Relaxed structures: Sr2ZrTiO6

One point defect at a time was put into Sr2ZrTiO6: Zr vacancy; Ti-on-Zr antisite. The perfect cell has 40 atoms. Its lattice was held, and the atoms relaxed.

Sr2ZrTiO6 (C2/m), relaxed in r2SCAN+D3(BJ)-ATM:
{"group": "C2/m", "cell": {"a": 9.781, "b": 5.658, "c": 5.692, "beta": 125.41}, "sites": [["O", "4i", 0.2423, 0, 0.3021], ["O", "8j", 0.0317, 0.2432, 0.7897], ["Sr", "4i", 0.2492, 0.5, 0.2447], ["Ti", "2a", 0, 0, 0], ["Zr", "2d", 0, 0.5, 0.5]]}

A neutral Zr vacancy in Sr2ZrTiO6 (C2/m), 40-atom cell, spin-polarized, relaxed in r2SCAN:
{"group": "C2/m", "cell": {"a": 11.399, "b": 11.341, "c": 9.801, "beta": 125.39}, "sites": [["O", "4i", 0.0903, 0.5, 0.7547], ["O", "4i", 0.1006, 0, 0.768], ["O", "8j", 0.1002, 0.2516, 0.2561], ["O", "8j", 0.1437, 0.3708, 0.5341], ["O", "8j", 0.1446, 0.1206, 0.0263], ["O", "8j", 0.145, 0.3795, 0.0352], ["O", "8j", 0.1473, 0.1305, 0.5244], ["Sr", "4i", 0.1291, 0, 0.2684], ["Sr", "4i", 0.1422, 0.5, 0.2608], ["Sr", "8j", 0.117, 0.2303, 0.7353], ["Ti", "4f", 0.25, 0.25, 0.5], ["Ti", "4i", 0.2338, 0.5, 0.9823], ["Zr", "2d", 0, 0.5, 0.5], ["Zr", "4g", 0, 0.2485, 0]]}

A neutral Zr vacancy in Sr2ZrTiO6 (C2/m), 40-atom cell, spin-polarized, relaxed in PBEsol:
{"group": "C2/m", "cell": {"a": 11.351, "b": 11.284, "c": 9.748, "beta": 125.4}, "sites": [["O", "4i", 0.086, 0.5, 0.7541], ["O", "4i", 0.1146, 0, 0.7706], ["O", "8j", 0.0989, 0.2545, 0.2567], ["O", "8j", 0.1444, 0.1301, 0.5188], ["O", "8j", 0.1448, 0.3779, 0.0332], ["O", "8j", 0.1457, 0.1212, 0.0325], ["O", "8j", 0.1464, 0.3705, 0.539], ["Sr", "4i", 0.1218, 0, 0.2707], ["Sr", "4i", 0.1466, 0.5, 0.2607], ["Sr", "8j", 0.1182, 0.23, 0.7339], ["Ti", "4f", 0.25, 0.25, 0.5], ["Ti", "4i", 0.2417, 0.5, 0.9863], ["Zr", "2d", 0, 0.5, 0.5], ["Zr", "4g", 0, 0.2493, 0]]}

A neutral Zr vacancy in Sr2ZrTiO6 (C2/m), 40-atom cell, spin-polarized, relaxed in r2SCAN+D3(BJ)-ATM:
{"group": "C2/m", "cell": {"a": 11.384, "b": 11.316, "c": 9.781, "beta": 125.41}, "sites": [["O", "4i", 0.0898, 0.5, 0.7548], ["O", "4i", 0.1002, 0, 0.7674], ["O", "8j", 0.1, 0.2521, 0.2563], ["O", "8j", 0.144, 0.3708, 0.5347], ["O", "8j", 0.1446, 0.1206, 0.0265], ["O", "8j", 0.1454, 0.3794, 0.0356], ["O", "8j", 0.1469, 0.1303, 0.5242], ["Sr", "4i", 0.1288, 0, 0.2674], ["Sr", "4i", 0.1424, 0.5, 0.2609], ["Sr", "8j", 0.117, 0.2305, 0.7356], ["Ti", "4f", 0.25, 0.25, 0.5], ["Ti", "4i", 0.2338, 0.5, 0.9824], ["Zr", "2d", 0, 0.5, 0.5], ["Zr", "4g", 0, 0.2485, 0]]}

A neutral Ti-on-Zr antisite in Sr2ZrTiO6 (C2/m), 40-atom cell, relaxed in r2SCAN:
{"group": "C2/m", "cell": {"a": 11.399, "b": 11.341, "c": 9.801, "beta": 125.39}, "sites": [["O", "4i", 0.0996, 0.5, 0.7593], ["O", "4i", 0.1014, 0, 0.7433], ["O", "8j", 0.1037, 0.2536, 0.2587], ["O", "8j", 0.1349, 0.1247, 0.5199], ["O", "8j", 0.14, 0.1211, 0.0214], ["O", "8j", 0.1446, 0.3713, 0.5313], ["O", "8j", 0.1455, 0.3784, 0.0331], ["Sr", "4i", 0.121, 0, 0.2535], ["Sr", "4i", 0.1373, 0.5, 0.2566], ["Sr", "8j", 0.1241, 0.2426, 0.7459], ["Ti", "2c", 0, 0, 0.5], ["Ti", "4f", 0.25, 0.25, 0.5], ["Ti", "4i", 0.246, 0.5, 0.9961], ["Zr", "2d", 0, 0.5, 0.5], ["Zr", "4g", 0, 0.2505, 0]]}

A neutral Ti-on-Zr antisite in Sr2ZrTiO6 (C2/m), 40-atom cell, relaxed in PBEsol:
{"group": "C2/m", "cell": {"a": 11.351, "b": 11.284, "c": 9.748, "beta": 125.4}, "sites": [["O", "4i", 0.0966, 0.5, 0.7592], ["O", "4i", 0.0994, 0, 0.7437], ["O", "8j", 0.101, 0.254, 0.2586], ["O", "8j", 0.136, 0.1247, 0.5221], ["O", "8j", 0.1415, 0.1211, 0.0245], ["O", "8j", 0.1463, 0.3714, 0.5347], ["O", "8j", 0.1472, 0.3783, 0.0364], ["Sr", "4i", 0.1215, 0, 0.2535], ["Sr", "4i", 0.138, 0.5, 0.2569], ["Sr", "8j", 0.1246, 0.2425, 0.746], ["Ti", "2c", 0, 0, 0.5], ["Ti", "4f", 0.25, 0.25, 0.5], ["Ti", "4i", 0.2458, 0.5, 0.9961], ["Zr", "2d", 0, 0.5, 0.5], ["Zr", "4g", 0, 0.2505, 0]]}

A neutral Ti-on-Zr antisite in Sr2ZrTiO6 (C2/m), 40-atom cell, relaxed in r2SCAN+D3(BJ)-ATM:
{"group": "C2/m", "cell": {"a": 11.384, "b": 11.316, "c": 9.781, "beta": 125.41}, "sites": [["O", "4i", 0.0993, 0.5, 0.7593], ["O", "4i", 0.1013, 0, 0.7436], ["O", "8j", 0.1034, 0.2537, 0.2587], ["O", "8j", 0.135, 0.1247, 0.5201], ["O", "8j", 0.1402, 0.1211, 0.0219], ["O", "8j", 0.1449, 0.3713, 0.5317], ["O", "8j", 0.1457, 0.3784, 0.0333], ["Sr", "4i", 0.1211, 0, 0.2534], ["Sr", "4i", 0.1371, 0.5, 0.2566], ["Sr", "8j", 0.1242, 0.2429, 0.7461], ["Ti", "2c", 0, 0, 0.5], ["Ti", "4f", 0.25, 0.25, 0.5], ["Ti", "4i", 0.2462, 0.5, 0.9966], ["Zr", "2d", 0, 0.5, 0.5], ["Zr", "4g", 0, 0.2505, 0]]}
